Computed properties of VHfTaSe6 (P3m1)

The starting structure is that of HfSe2 (P-3m1), with 1/3 of the Hf replaced by V and 1/3 of the Hf replaced by Ta in one ordered arrangement.

GPAW relaxed the cell in PBE+D3(BJ), with GPAW's PBE PAW data sets, plane waves to 500 eV, Gaussian smearing of 0.1 eV, D3(BJ) dispersion.

Computing times, on virtual CPUs of a shared server
Method | k-points | One run
PBE+D3(BJ) (GPAW) | 11×11×2 | 1.7 min on 6 CPUs
One run is the wall time to compute the 9-atom cell from scratch, at fixed geometry with those k-points, plus any analysis of its bands, orbitals and charges, which differs between methods.

The density of states is a broadened average over interpolated bands, and can be 20% or more from the value at the Fermi level itself. The spins were started parallel, and another order may lie lower. The k-mesh alone can make changes of about 3% in the density of states, so its trend here is hardly resolved.

The crystal is trigonal (P3m1). Its primitive cell in POSCAR format:
VHfTaSe6
1.0
-1.7581 3.0452 0
-1.7581 -3.0452 0
0 0 17.9609
V Se Hf Ta
1 6 1 1
Direct
0 0 0.6655
0.6667 0.3333 0.2468
0.3333 0.6667 0.0902
0.6667 0.3333 0.5826
0.3333 0.6667 0.429
0.6667 0.3333 0.9033
0.3333 0.6667 0.7481
0 0 0.9966
0 0 0.338

Formation energy (eV/atom): PBE+D3(BJ) gives −0.900
Spin moment per atom (μB): PBE+D3(BJ) gives 0.12
Volume per atom (Å³): PBE+D3(BJ) gives 21.37
Density of states at E_F (states/eV per atom): PBE+D3(BJ) gives 0.46

It has no band gap in PBE+D3(BJ), and the states at the Fermi level are mainly V d and Ta d.